Relaxed structures: Sc2IrCu

Biaxial strain was applied to Sc2IrCu in the (110) plane. Positive strain is tensile. The atoms and the rest of the lattice relaxed, so that the only stress is the imposed one.

Sc2IrCu (Fm-3m), relaxed in LDA (SIESTA):
{"group": "Fm-3m", "cell": {"a": 6.303}, "sites": [["Cu", "4b", 0, 0, 0.5], ["Ir", "4a", 0, 0, 0], ["Sc", "8c", 0.25, 0.25, 0.25]]}

Sc2IrCu (Fm-3m), +0.8% biaxial strain in the (110) plane, relaxed in r2SCAN (our DFT code):
{"group": "Immm", "cell": {"a": 4.52, "b": 4.593, "c": 6.495}, "sites": [["Cu", "2c", 0, 0, 0.5], ["Ir", "2a", 0, 0, 0], ["Sc", "4j", 0, 0.5, 0.2504]]}

Sc2IrCu (Fm-3m), +0.8% biaxial strain in the (110) plane, relaxed in PBEsol (our DFT code):
{"group": "Immm", "cell": {"a": 4.487, "b": 4.558, "c": 6.446}, "sites": [["Cu", "2c", 0, 0, 0.5], ["Ir", "2a", 0, 0, 0], ["Sc", "4j", 0, 0.5, 0.2504]]}

Sc2IrCu (Fm-3m), +0.8% biaxial strain in the (110) plane, relaxed in HSE06 (our DFT code):
{"group": "Immm", "cell": {"a": 4.532, "b": 4.603, "c": 6.51}, "sites": [["Cu", "2c", 0, 0, 0.5], ["Ir", "2a", 0, 0, 0], ["Sc", "4j", 0, 0.5, 0.2506]]}

Sc2IrCu (Fm-3m), +1.6% biaxial strain in the (110) plane, relaxed in r2SCAN (our DFT code):
{"group": "Immm", "cell": {"a": 4.486, "b": 4.629, "c": 6.547}, "sites": [["Cu", "2c", 0, 0, 0.5], ["Ir", "2a", 0, 0, 0], ["Sc", "4j", 0, 0.5, 0.2509]]}

Sc2IrCu (Fm-3m), +1.6% biaxial strain in the (110) plane, relaxed in PBEsol (our DFT code):
{"group": "Immm", "cell": {"a": 4.454, "b": 4.594, "c": 6.497}, "sites": [["Cu", "2c", 0, 0, 0.5], ["Ir", "2a", 0, 0, 0], ["Sc", "4j", 0, 0.5, 0.2509]]}

Sc2IrCu (Fm-3m), +1.6% biaxial strain in the (110) plane, relaxed in HSE06 (our DFT code):
{"group": "Immm", "cell": {"a": 4.494, "b": 4.64, "c": 6.562}, "sites": [["Cu", "2c", 0, 0, 0.5], ["Ir", "2a", 0, 0, 0], ["Sc", "4j", 0, 0.5, 0.2513]]}

Sc2IrCu (Fm-3m), +2.4% biaxial strain in the (110) plane, relaxed in r2SCAN (our DFT code):
{"group": "Immm", "cell": {"a": 4.454, "b": 4.666, "c": 6.598}, "sites": [["Cu", "2c", 0, 0, 0.5], ["Ir", "2a", 0, 0, 0], ["Sc", "4j", 0, 0.5, 0.2514]]}

Sc2IrCu (Fm-3m), +2.4% biaxial strain in the (110) plane, relaxed in PBEsol (our DFT code):
{"group": "Immm", "cell": {"a": 4.421, "b": 4.63, "c": 6.548}, "sites": [["Cu", "2c", 0, 0, 0.5], ["Ir", "2a", 0, 0, 0], ["Sc", "4j", 0, 0.5, 0.2514]]}

Sc2IrCu (Fm-3m), +2.4% biaxial strain in the (110) plane, relaxed in HSE06 (our DFT code):
{"group": "Immm", "cell": {"a": 4.458, "b": 4.676, "c": 6.613}, "sites": [["Cu", "2c", 0, 0, 0.5], ["Ir", "2a", 0, 0, 0], ["Sc", "4j", 0, 0.5, 0.252]]}

Sc2IrCu (Fm-3m), +2.4% biaxial strain in the (110) plane, relaxed in LDA (SIESTA):
{"group": "Immm", "cell": {"a": 4.356, "b": 4.564, "c": 6.454}, "sites": [["Cu", "2c", 0, 0, 0.5], ["Ir", "2a", 0, 0, 0], ["Sc", "4j", 0, 0.5, 0.251]]}

Sc2IrCu (Fm-3m), +2.4% biaxial strain in the (110) plane, other dimensions held, relaxed in r2SCAN (our DFT code):
{"group": "Immm", "cell": {"a": 4.556, "b": 4.666, "c": 6.598}, "sites": [["Cu", "2c", 0, 0, 0.5], ["Ir", "2a", 0, 0, 0], ["Sc", "4j", 0, 0.5, 0.2508]]}

Sc2IrCu (Fm-3m), +2.4% biaxial strain in the (110) plane, other dimensions held, relaxed in PBEsol (our DFT code):
{"group": "Immm", "cell": {"a": 4.522, "b": 4.63, "c": 6.548}, "sites": [["Cu", "2c", 0, 0, 0.5], ["Ir", "2a", 0, 0, 0], ["Sc", "4j", 0, 0.5, 0.2508]]}

Sc2IrCu (Fm-3m), +2.4% biaxial strain in the (110) plane, other dimensions held, relaxed in HSE06 (our DFT code):
{"group": "Immm", "cell": {"a": 4.567, "b": 4.676, "c": 6.613}, "sites": [["Cu", "2c", 0, 0, 0.5], ["Ir", "2a", 0, 0, 0], ["Sc", "4j", 0, 0.5, 0.2511]]}
